Orthorhombic Co2Cl3I3 from first principles

Co2Cl3I3 was modelled from Ti2Cl3I3 (Amm2; itself made from TiI3 by substitution) by replacing Ti by Co.

How was it computed?
We optimised the atoms and lattice with plane-wave rev-vdW-DF2 in VASP, keeping the symmetry.

Computing times, on virtual CPUs of a shared server
Method | k-points | One run
rev-vdW-DF2 (VASP) | 6×6×6 | 3 min on 8 CPUs
One run is the wall time to compute the 8-atom cell from scratch, at fixed geometry with those k-points, plus any analysis of its bands, orbitals and charges, which differs between methods.

The properties listed below are for a state with no moment on Co. Spin-orbit coupling is left out of the properties listed below, though the crystal holds I. The formation energy's elemental references include the I2 molecule.

Where are the atoms?
The crystal is orthorhombic (Amm2). Its primitive cell in JSON:
{"lattice_angstrom": [[5.9302, 0.0, 0.0], [0.0, 5.6082, 3.2173], [0.0, -5.6082, 3.2173]], "species": ["Cl", "Cl", "Cl", "Co", "Co", "I", "I", "I"], "fractional": [[0.5, 0.2871, 0.0142], [0.0, 0.2827, 0.2827], [0.5, 0.0142, 0.2871], [0.7451, 0.0126, 0.0126], [0.2549, 0.0126, 0.0126], [0.0, 0.694, 0.0096], [0.5, 0.6873, 0.6873], [0.0, 0.0096, 0.694]]}

What does the calculation predict?
Property | rev-vdW-DF2
Band gap (eV) | 0.54
Formation energy (eV/atom) | −0.599
Volume per atom (Å³) | 26.75
Harmonic-mean hole mass (m_e) | 1.80

In rev-vdW-DF2 the gap is indirect; the valence edge is mainly I p and Co d; the conduction edge is mainly Co d.